Monoclinic MnFeV2O7 from first principles

The starting structure is that of Mn2V2O7 (C2/m), with half of the Mn replaced by Fe in one ordered arrangement.

Structure relaxed by PBE in a DFT program. Also run on that structure: the hybrid r2SCANh. Relaxed separately: the machine-learned potential MACE-MPA-0.

Computing times, on virtual CPUs of a shared Intel Xeon (Granite Rapids) server
Method | k-points | One run
PBE | 5×5×6 | 3.4 min on 2 CPUs
r2SCANh | 3×3×3 | 8.9 min on 2 CPUs
MACE-MPA-0 | n/a | under 1 s on 1 CPU
One run is the wall time to compute the 11-atom cell from scratch, at fixed geometry with those k-points, plus any analysis of its bands, orbitals and charges, which differs between methods.

The r2SCANh k-mesh misses a band edge, which was reached by a step of 0.10 eV along the PBE bands. The formation energy's elemental references include antiferromagnetic fcc Mn. Bulk MnFeV2O7 was computed with parallel spins. At its relaxed geometry under PBE, the lower of two antiparallel starts ends within 15 meV per magnetic atom, so the true order is left open.

Monoclinic, C2 (No. 5), with a = 6.396 Å, b = 8.689 Å, c = 5.040 Å, β = 102.4°
O 2b (0, 0.521, 1/2), 4c (0.236, 0.664, 0.186), 4c (0.213, 0.333, 0.215), 4c (0.078, 0.994, 0.279)
V 4c (0.256, 0.001, 0.606)
Mn 2a (0, 0.812, 0)
Fe 2a (0, 0.182, 0)

Mn has 6 O at 2.05 to 2.33 Å; V has 4 O at 1.71 to 1.79 Å; Fe has 6 O at 2.03 to 2.14 Å.

Property | Method and value
Band gap (eV) | PBE gives 0.08, r2SCANh gives 0.54
Formation energy (eV/atom) | PBE gives −1.972
Spin moment per atom (μB) | PBE gives 0.82, r2SCANh gives 0.82
Volume per atom (Å³) | PBE gives 12.43, MACE-MPA-0 gives 13.33
Bulk modulus (GPa) | MACE-MPA-0 gives 97

The PBE gap is so narrow that the bands may be crossed or inverted.

At 0 K, MACE-MPA-0 finds no imaginary vibration in a supercell of 22 atoms.